Relaxed structures: Ta3NbSe16I2

A uniaxial stress strained Ta3NbSe16I2 along [001]. Positive strain is tensile. Indices refer to the conventional cell of the ordered crystal (F222). On the tetragonal axes of the simpler crystal in which Nb and Ta aren't told apart, [001] is of the type <110>. The atoms and the rest of the lattice relaxed, so that the only stress is the imposed one.

Ta3NbSe16I2 (F222), -2% uniaxial strain along [001], relaxed in PBEsol (VASP):
{"group": "F222", "cell": {"a": 12.777, "b": 13.11, "c": 13.379}, "sites": [["I", "8e", 0.1541, 0, 0], ["Nb", "4c", 0.25, 0.25, 0.25], ["Se", "16k", 0.1195, 0.2152, 0.9055], ["Se", "16k", 0.1213, 0.0919, 0.2158], ["Se", "16k", 0.1295, 0.1639, 0.3829], ["Se", "16k", 0.1297, 0.1159, 0.6672], ["Ta", "4d", 0.25, 0.25, 0.75], ["Ta", "8j", 0.0035, 0.25, 0.25]]}

Ta3NbSe16I2 (F222), -1% uniaxial strain along [001], relaxed in PBEsol (VASP):
{"group": "F222", "cell": {"a": 12.769, "b": 13.244, "c": 13.341}, "sites": [["I", "8e", 0.1541, 0, 0], ["Nb", "4c", 0.25, 0.25, 0.25], ["Se", "16k", 0.1193, 0.2152, 0.9057], ["Se", "16k", 0.1213, 0.0929, 0.2163], ["Se", "16k", 0.1297, 0.1647, 0.3834], ["Se", "16k", 0.1297, 0.1175, 0.6668], ["Ta", "4d", 0.25, 0.25, 0.75], ["Ta", "8j", 0.004, 0.25, 0.25]]}

Ta3NbSe16I2 (F222), +1% uniaxial strain along [001], relaxed in PBEsol (VASP):
{"group": "F222", "cell": {"a": 12.754, "b": 13.277, "c": 13.512}, "sites": [["I", "8e", 0.1542, 0, 0], ["Nb", "4d", 0.25, 0.25, 0.75], ["Se", "16k", 0.1191, 0.0938, 0.2152], ["Se", "16k", 0.1213, 0.2169, 0.9048], ["Se", "16k", 0.1297, 0.1659, 0.3795], ["Se", "16k", 0.13, 0.1158, 0.6662], ["Ta", "4c", 0.25, 0.25, 0.25], ["Ta", "8j", 0.0046, 0.25, 0.75]]}

Ta3NbSe16I2 (F222), +2% uniaxial strain along [001], relaxed in PBEsol (VASP):
{"group": "F222", "cell": {"a": 12.754, "b": 13.249, "c": 13.645}, "sites": [["I", "8e", 0.1543, 0, 0], ["Nb", "4d", 0.25, 0.25, 0.75], ["Se", "16k", 0.1189, 0.0938, 0.2152], ["Se", "16k", 0.1214, 0.2171, 0.9037], ["Se", "16k", 0.1296, 0.1655, 0.378], ["Se", "16k", 0.1301, 0.1154, 0.6669], ["Ta", "4c", 0.25, 0.25, 0.25], ["Ta", "8j", 0.0051, 0.25, 0.75]]}

Ta3NbSe16I2 (F222), +2% uniaxial strain along [001], other dimensions held, relaxed in PBEsol (VASP):
{"group": "F222", "cell": {"a": 12.764, "b": 13.306, "c": 13.645}, "sites": [["I", "8e", 0.1543, 0, 0], ["Nb", "4d", 0.25, 0.25, 0.75], ["Se", "16k", 0.119, 0.0942, 0.2153], ["Se", "16k", 0.1213, 0.2172, 0.9035], ["Se", "16k", 0.1297, 0.1659, 0.378], ["Se", "16k", 0.13, 0.1161, 0.6669], ["Ta", "4c", 0.25, 0.25, 0.25], ["Ta", "8j", 0.0048, 0.25, 0.75]]}
